Relaxed structures: Sc5InN6

Biaxial strain was applied to Sc5InN6 in the (001) plane. Positive strain is tensile. Indices refer to the conventional cell of the ordered crystal (P2/m). On the cubic axes of the simpler crystal in which Sc and In aren't told apart, (001) is of the type {111}. The atoms and the rest of the lattice relaxed, so that the only stress is the imposed one.

Sc5InN6 (P2/m), +0.8% biaxial strain in the (001) plane, relaxed in PBEsol (Quantum ESPRESSO):
{"group": "P2/m", "cell": {"a": 5.552, "b": 3.211, "c": 7.749, "beta": 90.33}, "sites": [["In", "1e", 0.5, 0.5, 0], ["N", "1c", 0, 0, 0.5], ["N", "1h", 0.5, 0.5, 0.5], ["N", "2m", 0.3278, 0, 0.8262], ["N", "2n", 0.156, 0.5, 0.1711], ["Sc", "1a", 0, 0, 0], ["Sc", "2m", 0.3319, 0, 0.3345], ["Sc", "2n", 0.1669, 0.5, 0.6659]]}

Sc5InN6 (P2/m), +1.6% biaxial strain in the (001) plane, relaxed in PBEsol (Quantum ESPRESSO):
{"group": "P2/m", "cell": {"a": 5.596, "b": 3.237, "c": 7.719, "beta": 90.34}, "sites": [["In", "1e", 0.5, 0.5, 0], ["N", "1c", 0, 0, 0.5], ["N", "1h", 0.5, 0.5, 0.5], ["N", "2m", 0.3278, 0, 0.8263], ["N", "2n", 0.1558, 0.5, 0.1713], ["Sc", "1a", 0, 0, 0], ["Sc", "2m", 0.3318, 0, 0.3344], ["Sc", "2n", 0.1669, 0.5, 0.666]]}

Sc5InN6 (P2/m), +2.4% biaxial strain in the (001) plane, relaxed in PBEsol (Quantum ESPRESSO):
{"group": "P2/m", "cell": {"a": 5.64, "b": 3.262, "c": 7.689, "beta": 90.36}, "sites": [["In", "1e", 0.5, 0.5, 0], ["N", "1c", 0, 0, 0.5], ["N", "1h", 0.5, 0.5, 0.5], ["N", "2m", 0.3278, 0, 0.8264], ["N", "2n", 0.1556, 0.5, 0.1714], ["Sc", "1a", 0, 0, 0], ["Sc", "2m", 0.3317, 0, 0.3344], ["Sc", "2n", 0.1669, 0.5, 0.6661]]}

Sc5InN6 (P2/m), +2.4% biaxial strain in the (001) plane, other dimensions held, relaxed in PBEsol (Quantum ESPRESSO):
{"group": "P2/m", "cell": {"a": 5.64, "b": 3.262, "c": 7.778, "beta": 90.32}, "sites": [["In", "1e", 0.5, 0.5, 0], ["N", "1c", 0, 0, 0.5], ["N", "1h", 0.5, 0.5, 0.5], ["N", "2m", 0.3278, 0, 0.8264], ["N", "2n", 0.1556, 0.5, 0.1713], ["Sc", "1a", 0, 0, 0], ["Sc", "2m", 0.3316, 0, 0.3346], ["Sc", "2n", 0.1668, 0.5, 0.6662]]}
